Crystal record: RuMo3C2N2 (P-3m1)

This crystal was derived from VMo3C2N2 (P-3m1; itself made from MoN by substitution) by replacing V by Ru.

Method
Structure relaxed by PBEsol in the program VASP. Relaxed separately: the machine-learned potential PET-OMAD-S.

Computing times, on virtual CPUs of a shared Intel Xeon server
Method | k-points | One run
PBEsol (VASP) | 15×15×4 | 2.5 min on 1 CPU
r2SCAN (VASP) | 15×15×4 | 4.6 min on 2 CPUs
PET-OMAD-S | n/a | 1.2 s on 1 CPU
One run is the wall time to compute the 8-atom cell from scratch, at fixed geometry with those k-points, plus any analysis of its bands, orbitals and charges, which differs between methods.

The formation energy's elemental references include diamond-cubic C. The thermal expansion is from quasi-harmonic theory to first order, for the perfect crystal. Against 85 measured crystals, PBEsol's mean coefficient was typically 8% off in insulators and 12% in metals, mostly too low, and one time in ten a quarter off or more. The phonons were computed in supercells, with k-meshes of their own and a smearing of 0.3 eV. The learned potential's expansion is only a rough guide: typically 10% off PBEsol's, and at times a third or more. A metal's electrons add a small part, which the learned potential leaves out. The heat capacity is that of harmonic phonons and any free electrons at the static lattice, with the work of expansion. Against 97 measured crystals, PBEsol's heat capacity was typically 1.5% off, and one time in ten 5% or more.

Structure
The crystal is trigonal (P-3m1). Its primitive cell in extended XYZ format, in Å:
8
Lattice="2.8704 0 0 -1.4352 2.4859 0 0 0 11.1527" pbc="T T T"
C 0 1.657 4.12
C 1.435 0.829 7.033
N 1.435 0.829 9.744
N 0 1.657 1.409
Ru 0 0 0
Mo 0 0 2.755
Mo 0 0 8.398
Mo 0 0 5.576

Properties
Formation energy (eV/atom): PBEsol gives −0.152, PET-OMAD-S gives −0.153
Volume per atom (Å³): PBEsol gives 9.95, PET-OMAD-S gives 9.95
Mean linear thermal expansion coefficient at 300 K (10⁻⁶/K): PBEsol gives 7.07, PET-OMAD-S gives 6.09
Heat capacity at constant pressure at 300 K (J/(K·mol of atoms)): PBEsol gives 19.4, PET-OMAD-S gives 18.9

It has no band gap in PBEsol, and the states at the Fermi level are mainly Ru d and Mo d.

Stability
At 0 K, PBEsol finds no imaginary vibration at the zone centre.